Relaxed structures: CdZnSn2O6

Biaxial strain was applied to CdZnSn2O6 in the (10-10) plane. Positive strain is tensile. The atoms and the rest of the lattice relaxed, so that the only stress is the imposed one.

CdZnSn2O6 (R3), relaxed in LDA (VASP):
{"group": "R3", "cell": {"a": 5.371, "c": 14.213}, "sites": [["Cd", "3a", 0, 0, 0.6298], ["O", "9b", 0.0242, 0.3564, 0.4214], ["O", "9b", 0.0644, 0.7042, 0.9153], ["Sn", "3a", 0, 0, 0.1492], ["Sn", "3a", 0, 0, 0.8477], ["Zn", "3a", 0, 0, 0.3633]]}

CdZnSn2O6 (R3), -1.5% biaxial strain in the (10-10) plane, relaxed in LDA (VASP):
10
Lattice="-4.6739 -2.6448 1.5939 -4.6739 2.6453 1.5948 -4.6512 -0.0006 -3.1219" pbc="T T T"
O -8.148 -0.899 -1.853
O -5.882 1 -1.539
O -5.901 -1.814 -0.08
Cd -8.792 -0.02 0.028
Zn -5.091 0.012 0.043
Sn -2.079 0.004 -0.002
Sn -11.874 -0.002 0.069
O -8.148 2.034 0.157
O -5.903 0.803 1.723
O -8.175 -1.119 1.789

CdZnSn2O6 (R3), -0.75% biaxial strain in the (10-10) plane, relaxed in LDA (VASP):
10
Lattice="-4.7059 -2.665 1.5729 -4.7059 2.6654 1.5735 -4.6939 -0.0003 -3.1109" pbc="T T T"
O -8.21 -0.911 -1.851
O -5.935 1.012 -1.541
O -5.945 -1.831 -0.095
Sn -11.962 -0.001 0.036
Cd -8.872 -0.009 0.015
Zn -5.126 0.005 0.023
Sn -2.099 0.002 -0.001
O -8.209 2.049 0.142
O -5.947 0.815 1.692
O -8.224 -1.13 1.758

CdZnSn2O6 (R3), +0.75% biaxial strain in the (10-10) plane, relaxed in LDA (VASP):
10
Lattice="-4.7678 -2.7059 1.5249 -4.7678 2.7051 1.5237 -4.7835 0.0007 -3.0958" pbc="T T T"
O -8.332 -0.936 -1.854
O -6.045 1.032 -1.556
O -6.033 -1.868 -0.136
Sn -12.135 0.001 -0.046
Cd -9.029 0.009 -0.021
Zn -5.201 -0.005 -0.029
Sn -2.143 -0.002 -0.001
O -8.334 2.08 0.103
O -6.03 0.839 1.618
O -8.315 -1.15 1.686

CdZnSn2O6 (R3), +1.5% biaxial strain in the (10-10) plane, relaxed in LDA (VASP):
10
Lattice="-4.7972 -2.7266 1.4969 -4.7972 2.7246 1.4934 -4.8316 0.002 -3.0944" pbc="T T T"
O -8.392 -0.949 -1.861
O -6.103 1.042 -1.573
O -6.077 -1.888 -0.163
Sn -12.22 0.001 -0.099
Zn -5.243 -0.008 -0.064
Cd -9.104 0.017 -0.048
Sn -2.166 -0.005 -0.003
O -8.397 2.097 0.076
O -8.357 -1.158 1.642
O -6.07 0.851 1.573

CdZnSn2O6 (R3), +1.5% biaxial strain in the (10-10) plane, other dimensions held, relaxed in LDA (VASP):
10
Lattice="-4.8088 -2.7256 1.5504 -4.8088 2.7256 1.5504 -4.8088 0 -3.1008" pbc="T T T"
O -8.376 -0.941 -1.838
O -6.086 1.039 -1.548
O -6.081 -1.886 -0.11
Sn -12.221 0.001 -0.006
Cd -9.1 0.01 0.004
Zn -5.256 -0.005 -0.007
Sn -2.169 -0.002 0.007
O -8.383 2.091 0.123
O -8.374 -1.155 1.72
O -6.086 0.848 1.655
